Relaxed structures: YB2C2

In YB2C2, every Y atom was replaced by Ce, Gd or Dy. Each began in the structure of YB2C2, and the atoms and the lattice relaxed within its symmetry.

CeB2C2 (P4/mbm), spin-polarized, relaxed in PBE (VASP):
{"group": "P4/mbm", "cell": {"a": 5.377, "c": 3.768}, "sites": [["B", "4h", 0.1369, 0.6369, 0.5], ["C", "4h", 0.1618, 0.3382, 0.5], ["Ce", "2a", 0, 0, 0]]}

GdB2C2 (P4/mbm), spin-polarized, relaxed in PBE (VASP):
{"group": "P4/mbm", "cell": {"a": 5.361, "c": 3.671}, "sites": [["B", "4h", 0.1371, 0.6371, 0.5], ["C", "4h", 0.1617, 0.3383, 0.5], ["Gd", "2a", 0, 0, 0]]}
